Relaxed structures: In2Ga3Sb5

A uniaxial stress strained In2Ga3Sb5 along [100]. Positive strain is tensile. Indices refer to the conventional cell of the ordered crystal (Imm2). On the cubic axes of the simpler crystal in which Ga and In aren't told apart, [100] is of the type <110>. The atoms and the rest of the lattice relaxed, so that the only stress is the imposed one.

In2Ga3Sb5 (Imm2), -1.2% uniaxial strain along [100], relaxed in r2SCAN (VASP):
{"group": "Imm2", "cell": {"a": 4.403, "b": 22.336, "c": 6.322}, "sites": [["Ga", "2a", 0, 0, 0.9964], ["Ga", "4d", 0, 0.4057, 0.9985], ["In", "4d", 0, 0.1973, 0.9994], ["Sb", "2b", 0, 0.5, 0.7388], ["Sb", "4d", 0, 0.0943, 0.7385], ["Sb", "4d", 0, 0.3059, 0.771]]}

In2Ga3Sb5 (Imm2), -1.2% uniaxial strain along [100], relaxed in PBEsol (VASP):
{"group": "Imm2", "cell": {"a": 4.385, "b": 22.239, "c": 6.296}, "sites": [["Ga", "2b", 0, 0.5, 0.0031], ["Ga", "4d", 0, 0.0943, 0.0013], ["In", "4d", 0, 0.3027, 0.0011], ["Sb", "2a", 0, 0, 0.2611], ["Sb", "4d", 0, 0.1942, 0.2292], ["Sb", "4d", 0, 0.4056, 0.2613]]}

In2Ga3Sb5 (Imm2), -1.2% uniaxial strain along [100], relaxed in optB88-vdW (CP2K):
{"group": "Imm2", "cell": {"a": 4.486, "b": 22.741, "c": 6.429}, "sites": [["Ga", "2b", 0, 0.5, 0.0017], ["Ga", "4d", 0, 0.0953, 0.0008], ["In", "4d", 0, 0.3028, 0.0017], ["Sb", "2a", 0, 0, 0.2588], ["Sb", "4d", 0, 0.1946, 0.2311], ["Sb", "4d", 0, 0.4057, 0.261]]}

In2Ga3Sb5 (Imm2), -2.4% uniaxial strain along [100], relaxed in r2SCAN (VASP):
{"group": "Imm2", "cell": {"a": 4.35, "b": 22.35, "c": 6.357}, "sites": [["Ga", "2a", 0, 0, 0.0044], ["Ga", "4d", 0, 0.4057, 0.0023], ["In", "4d", 0, 0.1973, 0.0019], ["Sb", "2b", 0, 0.5, 0.2603], ["Sb", "4d", 0, 0.0943, 0.2606], ["Sb", "4d", 0, 0.3059, 0.2279]]}

In2Ga3Sb5 (Imm2), -2.4% uniaxial strain along [100], relaxed in PBEsol (VASP):
{"group": "Imm2", "cell": {"a": 4.332, "b": 22.249, "c": 6.33}, "sites": [["Ga", "2b", 0, 0.5, 0.0038], ["Ga", "4d", 0, 0.0943, 0.0021], ["In", "4d", 0, 0.3026, 0.0024], ["Sb", "2a", 0, 0, 0.2601], ["Sb", "4d", 0, 0.1941, 0.2283], ["Sb", "4d", 0, 0.4057, 0.2603]]}

In2Ga3Sb5 (Imm2), -2.4% uniaxial strain along [100], relaxed in optB88-vdW (CP2K):
{"group": "Imm2", "cell": {"a": 4.432, "b": 22.75, "c": 6.463}, "sites": [["Ga", "2b", 0, 0.5, 0.0021], ["Ga", "4d", 0, 0.0952, 0.0011], ["In", "4d", 0, 0.3026, 0.0034], ["Sb", "2a", 0, 0, 0.2579], ["Sb", "4d", 0, 0.1944, 0.2305], ["Sb", "4d", 0, 0.4057, 0.2599]]}

In2Ga3Sb5 (Imm2), -3.6% uniaxial strain along [100], relaxed in r2SCAN (VASP):
{"group": "Imm2", "cell": {"a": 4.296, "b": 22.365, "c": 6.389}, "sites": [["Ga", "2a", 0, 0, 0.9949], ["Ga", "4d", 0, 0.4058, 0.9968], ["In", "4d", 0, 0.1973, 0.997], ["Sb", "2b", 0, 0.5, 0.7406], ["Sb", "4d", 0, 0.0943, 0.7403], ["Sb", "4d", 0, 0.3059, 0.7732]]}

In2Ga3Sb5 (Imm2), -3.6% uniaxial strain along [100], relaxed in PBEsol (VASP):
{"group": "Imm2", "cell": {"a": 4.279, "b": 22.279, "c": 6.364}, "sites": [["Ga", "2b", 0, 0.5, 0.0046], ["Ga", "4d", 0, 0.0943, 0.003], ["In", "4d", 0, 0.3026, 0.004], ["Sb", "2a", 0, 0, 0.259], ["Sb", "4d", 0, 0.1941, 0.227], ["Sb", "4d", 0, 0.4057, 0.2592]]}

In2Ga3Sb5 (Imm2), -3.6% uniaxial strain along [100], relaxed in optB88-vdW (CP2K):
{"group": "Imm2", "cell": {"a": 4.377, "b": 22.782, "c": 6.495}, "sites": [["Ga", "2b", 0, 0.5, 0.0022], ["Ga", "4d", 0, 0.0953, 0.0022], ["In", "4d", 0, 0.3027, 0.005], ["Sb", "2a", 0, 0, 0.2567], ["Sb", "4d", 0, 0.1944, 0.2294], ["Sb", "4d", 0, 0.4058, 0.259]]}

In2Ga3Sb5 (Imm2), -3.6% uniaxial strain along [100], other dimensions held, relaxed in r2SCAN (VASP):
{"group": "Imm2", "cell": {"a": 4.296, "b": 22.327, "c": 6.289}, "sites": [["Ga", "2b", 0, 0.5, 0.9952], ["Ga", "4d", 0, 0.0941, 0.9971], ["In", "4d", 0, 0.3026, 0.9964], ["Sb", "2a", 0, 0, 0.7403], ["Sb", "4d", 0, 0.194, 0.7734], ["Sb", "4d", 0, 0.4058, 0.7403]]}

In2Ga3Sb5 (Imm2), -3.6% uniaxial strain along [100], other dimensions held, relaxed in PBEsol (VASP):
{"group": "Imm2", "cell": {"a": 4.279, "b": 22.231, "c": 6.261}, "sites": [["Ga", "2b", 0, 0.5, 0.0046], ["Ga", "4d", 0, 0.0941, 0.0029], ["In", "4d", 0, 0.3026, 0.0041], ["Sb", "2a", 0, 0, 0.2595], ["Sb", "4d", 0, 0.194, 0.2266], ["Sb", "4d", 0, 0.4057, 0.2594]]}

In2Ga3Sb5 (Imm2), -3.6% uniaxial strain along [100], other dimensions held, relaxed in optB88-vdW (CP2K):
{"group": "Imm2", "cell": {"a": 4.377, "b": 22.735, "c": 6.395}, "sites": [["Ga", "2a", 0, 0, 0.0021], ["Ga", "4d", 0, 0.4048, 0.0023], ["In", "4d", 0, 0.1973, 0.0051], ["Sb", "2b", 0, 0.5, 0.2571], ["Sb", "4d", 0, 0.0941, 0.2591], ["Sb", "4d", 0, 0.3056, 0.2288]]}
